La4Ag8MgIn3 (Pm-3m)

This crystal was derived from LaAg2In (Fm-3m) by replacing 25% of the In by Mg in an ordered pattern.

The geometry is from r2SCAN (our DFT code, 500 eV cutoff) under symmetry constraints. Values from PBE (our DFT code) and the machine-learned potential PET-MAD-S 1.6 follow a separate relaxation.

Computing times, on virtual CPUs of a shared Intel Xeon (Granite Rapids) server
Method | k-points | One run
r2SCAN (our DFT code) | 4×4×4 | 2.2 min on 1 CPU
r2SCAN (VASP) | 4×4×4 | not given
PBE (our DFT code) | 4×4×4 | 1.8 min on 1 CPU
PET-MAD-S 1.6 | n/a | under 1 s on 1 CPU
One run is the wall time to compute the 16-atom cell from scratch, at fixed geometry with those k-points, plus any analysis of its bands, orbitals and charges, which differs between methods.

A machine-learned potential finds that this structure, once disturbed, distorts and gains at least 13 meV per atom. The density of states is a broadened average over interpolated bands, and can be 20% or more from the value at the Fermi level itself.

The crystal is cubic (Pm-3m). Its primitive cell in POSCAR format:
La4Ag8MgIn3
1.0
0 0 -7.2095
0 -7.2095 0
-7.2095 0 0
Ag Mg In La
8 1 3 4
Direct
0.7522 0.7522 0.7522
0.7522 0.2478 0.2478
0.2478 0.7522 0.2478
0.2478 0.2478 0.7522
0.2478 0.2478 0.2478
0.2478 0.7522 0.7522
0.7522 0.2478 0.7522
0.7522 0.7522 0.2478
0 0 0
0 0.5 0.5
0.5 0 0.5
0.5 0.5 0
0.5 0.5 0.5
0.5 0 0
0 0.5 0
0 0 0.5

Formation energy (eV/atom): r2SCAN gives −0.365, PBE gives −0.350, PET-MAD-S 1.6 gives −0.358
Volume per atom (Å³): r2SCAN gives 23.42, PBE gives 23.88, PET-MAD-S 1.6 gives 23.40
Bulk modulus (GPa): PBE gives 62, PET-MAD-S 1.6 gives 63
Density of states within 0.4 eV of E_F (states/eV per atom): r2SCAN gives 0.50, PBE gives 0.55

It has no band gap in r2SCAN.

At 0 K, PET-MAD-S 1.6 finds it unstable, with imaginary vibration at the zone centre (down to 27i cm⁻¹).